Relaxed structures: CaV2O6

In CaV2O6, one V atom in 6 was replaced by Cr, Ga or Se. All runs used one cell of 27 atoms, in which the atoms and the lattice relaxed.

CaV2O6 (C2/m), relaxed in HSE06:
{"group": "C2/m", "cell": {"a": 10.657, "b": 3.632, "c": 7.145, "beta": 101.17}, "sites": [["Ca", "2a", 0, 0, 0], ["O", "4i", 0.1218, 0.5, 0.147], ["O", "4i", 0.1232, 0, 0.7619], ["O", "4i", 0.238, 0, 0.3968], ["V", "4i", 0.2486, 0.5, 0.3245]]}

CaV2O6 (C2/m), relaxed in r2SCAN0:
{"group": "C2/m", "cell": {"a": 10.148, "b": 3.624, "c": 7.078, "beta": 103.22}, "sites": [["Ca", "2a", 0, 0, 0], ["O", "4i", 0.0964, 0, 0.7317], ["O", "4i", 0.1375, 0.5, 0.1303], ["O", "4i", 0.2444, 0, 0.3963], ["V", "4i", 0.2387, 0, 0.6712]]}

Cr substituting for V in CaV2O6 (C2/m), 1 in 6, spin-polarized, relaxed in PBEsol:
27
Lattice="1.6528 0 -6.8973 5.2351 -5.448 0.107 -5.2351 -5.448 -0.107" pbc="T T T"
Ca -3.57 -5.448 -6.986
O 2.769 -9.085 -5.928
O 2.751 -5.448 -5.936
O 2.769 -1.811 -5.928
O 0.088 -7.237 -5.185
O 0.088 -3.659 -5.185
O 5.318 -5.448 -5.102
V -1.459 -7.284 -4.691
V -1.459 -3.612 -4.691
V 3.771 -5.448 -4.605
O -1.747 -5.448 -4.187
O 3.529 -7.262 -4.113
O 3.529 -3.634 -4.113
O -1.841 -7.28 -2.753
O -1.841 -3.616 -2.753
O 3.359 -5.448 -2.674
Cr -2.146 -5.448 -2.355
V 3.118 -7.263 -2.168
V 3.118 -3.633 -2.168
O -3.682 -5.448 -1.929
O 1.569 -7.284 -1.681
O 1.569 -3.612 -1.681
O -1.072 -5.448 -1.053
O -1.111 -9.108 -0.93
O -1.111 -1.788 -0.93
Ca -0.028 -7.256 -0.024
Ca -0.028 -3.64 -0.024

Cr substituting for V in CaV2O6 (C2/m), 1 in 6, spin-polarized, relaxed in HSE06:
27
Lattice="1.6375 0 -6.8903 5.3247 -5.4738 0.14 -5.3247 -5.4738 -0.14" pbc="T T T"
Ca -3.684 -5.474 -6.992
O 2.721 -9.124 -5.851
O 2.702 -5.474 -5.864
O 2.721 -1.823 -5.851
O -0.042 -7.282 -5.247
O -0.042 -3.666 -5.247
O 5.274 -5.474 -5.119
V -1.551 -7.32 -4.704
V -1.551 -3.628 -4.704
V 3.76 -5.474 -4.583
O -1.81 -5.474 -4.2
O 3.546 -7.296 -4.09
O 3.546 -3.651 -4.09
O -1.865 -7.316 -2.767
O -1.865 -3.631 -2.767
O 3.4 -5.474 -2.66
Cr -2.159 -5.474 -2.367
V 3.199 -7.298 -2.151
V 3.199 -3.65 -2.151
O -3.657 -5.474 -1.895
O 1.689 -7.321 -1.611
O 1.689 -3.626 -1.611
O -1.046 -5.474 -1.108
O -1.071 -9.159 -1.005
O -1.071 -1.789 -1.005
Ca -0.034 -7.285 -0.038
Ca -0.034 -3.663 -0.038

Cr substituting for V in CaV2O6 (C2/m), 1 in 6, spin-polarized, relaxed in r2SCAN0:
27
Lattice="1.6967 0 -6.8069 5.0962 -5.4574 0.039 -5.0962 -5.4574 -0.039" pbc="T T T"
Ca -3.382 -5.457 -6.814
O 2.877 -9.09 -5.908
O 2.856 -5.457 -5.914
O 2.877 -1.825 -5.908
O 0.249 -7.252 -4.975
O 5.34 -5.457 -4.956
O 0.249 -3.663 -4.975
V -1.295 -7.296 -4.572
V 3.792 -5.457 -4.553
V -1.295 -3.619 -4.572
O 3.53 -7.275 -4.088
O -1.623 -5.457 -4.111
O 3.53 -3.64 -4.088
O -1.785 -7.291 -2.678
O 3.259 -5.457 -2.677
O -1.785 -3.624 -2.678
Cr -2.128 -5.457 -2.318
V 3 -7.276 -2.201
V 3 -3.638 -2.201
O -3.652 -5.457 -1.964
O 1.454 -7.302 -1.806
O 1.454 -3.613 -1.806
O -1.137 -5.457 -0.969
O -1.173 -9.132 -0.865
O -1.173 -1.783 -0.865
Ca -0.039 -7.264 -0.033
Ca -0.039 -3.651 -0.033

Ga substituting for V in CaV2O6 (C2/m), 1 in 6, spin-polarized, relaxed in PBEsol:
27
Lattice="1.624 0 -7.1254 5.1981 -5.4586 0.1273 -5.1981 -5.4586 -0.1273" pbc="T T T"
Ca 6.732 -5.459 -6.911
O 2.649 -9.106 -6.086
O 2.684 -5.459 -6.123
O 2.649 -1.811 -6.086
O 0.022 -7.385 -5.438
O 0.022 -3.533 -5.438
O 5.226 -5.459 -5.211
V -1.507 -7.313 -4.894
V -1.507 -3.604 -4.894
V 3.662 -5.459 -4.757
O -1.652 -5.459 -4.419
O 3.384 -7.26 -4.272
O 3.384 -3.657 -4.272
O -1.867 -7.336 -2.947
O -1.867 -3.581 -2.947
O 3.321 -5.459 -2.816
Ga -1.919 -5.459 -2.532
V 3.101 -7.269 -2.286
V 3.101 -3.648 -2.286
O 1.585 -7.25 -1.694
O 1.585 -3.667 -1.694
O -3.364 -5.459 -1.34
O -1.019 -9.138 -1.114
O -1.019 -1.779 -1.114
O -1.047 -5.459 -0.916
Ca -0.014 -7.301 -0.007
Ca -0.014 -3.616 -0.007

Ga substituting for V in CaV2O6 (C2/m), 1 in 6, spin-polarized, relaxed in HSE06:
27
Lattice="1.6019 0 -6.9669 5.4011 -5.4859 0.1869 -5.4011 -5.4859 -0.1869" pbc="T T T"
Ca 1.672 -7.379 -6.902
Ca 1.672 -3.593 -6.902
Ca 6.905 -5.486 -6.731
O 2.661 -9.192 -5.865
O 2.635 -5.486 -5.863
O 2.661 -1.78 -5.865
O -0.144 -7.384 -5.426
O -0.144 -3.588 -5.426
O 5.225 -5.486 -5.175
V -1.63 -7.331 -4.811
V -1.63 -3.641 -4.811
V 3.724 -5.486 -4.603
O -1.736 -5.486 -4.337
O 3.506 -7.308 -4.129
O 3.506 -3.664 -4.129
O -1.961 -7.356 -2.876
O -1.961 -3.616 -2.876
O 3.46 -5.486 -2.674
Ga -2.149 -5.486 -2.485
V 3.254 -7.32 -2.162
V 3.254 -3.652 -2.162
O -3.866 -5.486 -1.802
O 1.766 -7.292 -1.545
O 1.766 -3.68 -1.545
O -1.037 -9.138 -1.103
O -1.037 -1.834 -1.103
O -0.945 -5.486 -1.009

Se substituting for V in CaV2O6 (C2/m), 1 in 6, spin-polarized, relaxed in PBEsol:
27
Lattice="1.5775 0 -7.0208 5.2813 -5.4529 0.1791 -5.2813 -5.4529 -0.1791" pbc="T T T"
Ca -3.67 -5.453 -7.172
Ca 1.585 -7.288 -7.016
Ca 1.585 -3.618 -7.016
O 2.641 -9.054 -5.988
O 2.6 -5.453 -5.959
O 2.641 -1.851 -5.988
O -0.06 -7.31 -5.394
O -0.06 -3.596 -5.394
O 5.192 -5.453 -5.246
V -1.588 -7.28 -4.851
V -1.588 -3.626 -4.851
V 3.675 -5.453 -4.666
O -1.841 -5.453 -4.463
O 3.434 -7.26 -4.144
O 3.434 -3.646 -4.144
O -1.833 -7.301 -2.881
O -1.833 -3.605 -2.881
O 3.422 -5.453 -2.69
Se -2.118 -5.453 -2.311
V 3.181 -7.242 -2.17
V 3.181 -3.664 -2.17
O -3.691 -5.453 -1.856
O 1.655 -7.254 -1.612
O 1.655 -3.652 -1.612
O -1.039 -9.106 -1.047
O -1.039 -1.8 -1.047
O -1.143 -5.453 -0.923

Se substituting for V in CaV2O6 (C2/m), 1 in 6, spin-polarized, relaxed in HSE06:
27
Lattice="1.5894 0 -7.0159 5.2773 -5.4663 0.1692 -5.2773 -5.4663 -0.1692" pbc="T T T"
Ca -3.639 -5.466 -7.166
Ca 1.592 -7.296 -7.012
Ca 1.592 -3.636 -7.012
O 2.679 -9.058 -5.982
O 2.679 -1.875 -5.982
O 2.641 -5.466 -5.931
O -0.055 -7.318 -5.353
O -0.055 -3.614 -5.353
O 5.203 -5.466 -5.209
V -1.571 -7.293 -4.839
V -1.571 -3.64 -4.839
V 3.7 -5.466 -4.647
O -1.843 -5.466 -4.48
O 3.465 -7.284 -4.132
O 3.465 -3.648 -4.132
O -1.854 -7.299 -2.868
O -1.854 -3.633 -2.868
O 3.409 -5.466 -2.691
Se -2.108 -5.466 -2.319
V 3.168 -7.264 -2.185
V 3.168 -3.669 -2.185
O -3.662 -5.466 -1.865
O 1.654 -7.27 -1.652
O 1.654 -3.663 -1.652
O -1.066 -9.122 -1.059
O -1.066 -1.81 -1.059
O -1.161 -5.466 -0.935

Se substituting for V in CaV2O6 (C2/m), 1 in 6, spin-polarized, relaxed in r2SCAN0:
27
Lattice="1.6707 0 -6.9289 5.048 -5.4425 0.0542 -5.048 -5.4425 -0.0542" pbc="T T T"
Ca -3.304 -5.443 -6.924
O 2.883 -8.989 -6.056
O 2.883 -1.896 -6.056
O 2.798 -5.443 -5.974
O 0.27 -7.287 -5.069
O 0.27 -3.598 -5.069
O 5.278 -5.443 -5.045
V -1.283 -7.256 -4.706
V -1.283 -3.629 -4.706
V 3.74 -5.443 -4.612
O -1.605 -5.443 -4.424
O 3.471 -7.258 -4.127
O 3.471 -3.627 -4.127
O -1.781 -7.251 -2.772
O -1.781 -3.634 -2.772
O 3.239 -5.443 -2.714
Se -2.099 -5.443 -2.252
V 2.969 -7.235 -2.238
V 2.969 -3.65 -2.238
O -3.673 -5.443 -1.912
O 1.421 -7.244 -1.838
O 1.421 -3.641 -1.838
O -1.156 -9.091 -0.919
O -1.156 -1.794 -0.919
O -1.271 -5.443 -0.811
Ca -0.009 -7.259 -0.006
Ca -0.009 -3.626 -0.006
